Relaxed structures: TaW2MoSe8

Biaxial strain was applied to TaW2MoSe8 in the (0001) plane. Positive strain is tensile. The atoms and the rest of the lattice relaxed, so that the only stress is the imposed one.

TaW2MoSe8 (P3m1), -1.2% biaxial strain in the (0001) plane, relaxed in PBE+D3(BJ) (VASP):
{"group": "P3m1", "cell": {"a": 3.278, "c": 25.534}, "sites": [["Mo", "1a", 0, 0, 0.6248], ["Se", "1a", 0, 0, 0.3093], ["Se", "1a", 0, 0, 0.4414], ["Se", "1a", 0, 0, 0.8067], ["Se", "1a", 0, 0, 0.9426], ["Se", "1b", "1/3", "2/3", 0.0591], ["Se", "1b", "1/3", "2/3", 0.1913], ["Se", "1b", "1/3", "2/3", 0.5592], ["Se", "1b", "1/3", "2/3", 0.6904], ["Ta", "1b", "1/3", "2/3", 0.8746], ["W", "1a", 0, 0, 0.1252], ["W", "1b", "1/3", "2/3", 0.3753]]}

TaW2MoSe8 (P3m1), -2.4% biaxial strain in the (0001) plane, relaxed in PBE+D3(BJ) (VASP):
{"group": "P3m1", "cell": {"a": 3.238, "c": 25.658}, "sites": [["Mo", "1a", 0, 0, 0.6251], ["Se", "1a", 0, 0, 0.309], ["Se", "1a", 0, 0, 0.4417], ["Se", "1a", 0, 0, 0.8063], ["Se", "1a", 0, 0, 0.9428], ["Se", "1b", "1/3", "2/3", 0.0587], ["Se", "1b", "1/3", "2/3", 0.1914], ["Se", "1b", "1/3", "2/3", 0.5592], ["Se", "1b", "1/3", "2/3", 0.6909], ["Ta", "1b", "1/3", "2/3", 0.8746], ["W", "1a", 0, 0, 0.125], ["W", "1b", "1/3", "2/3", 0.3753]]}

TaW2MoSe8 (P3m1), -3.6% biaxial strain in the (0001) plane, relaxed in PBE+D3(BJ) (VASP):
{"group": "P3m1", "cell": {"a": 3.198, "c": 25.785}, "sites": [["Mo", "1a", 0, 0, 0.6252], ["Se", "1a", 0, 0, 0.3087], ["Se", "1a", 0, 0, 0.442], ["Se", "1a", 0, 0, 0.806], ["Se", "1a", 0, 0, 0.9433], ["Se", "1b", "1/3", "2/3", 0.0582], ["Se", "1b", "1/3", "2/3", 0.1915], ["Se", "1b", "1/3", "2/3", 0.5591], ["Se", "1b", "1/3", "2/3", 0.6914], ["Ta", "1b", "1/3", "2/3", 0.8746], ["W", "1a", 0, 0, 0.1248], ["W", "1b", "1/3", "2/3", 0.3753]]}

TaW2MoSe8 (P3m1), -3.6% biaxial strain in the (0001) plane, other dimensions held, relaxed in PBE+D3(BJ) (VASP):
{"group": "P3m1", "cell": {"a": 3.198, "c": 25.424}, "sites": [["Mo", "1a", 0, 0, 0.625], ["Se", "1a", 0, 0, 0.3079], ["Se", "1a", 0, 0, 0.4428], ["Se", "1a", 0, 0, 0.8052], ["Se", "1a", 0, 0, 0.9441], ["Se", "1b", "1/3", "2/3", 0.0576], ["Se", "1b", "1/3", "2/3", 0.1925], ["Se", "1b", "1/3", "2/3", 0.5581], ["Se", "1b", "1/3", "2/3", 0.6919], ["Ta", "1b", "1/3", "2/3", 0.8746], ["W", "1a", 0, 0, 0.125], ["W", "1b", "1/3", "2/3", 0.3753]]}
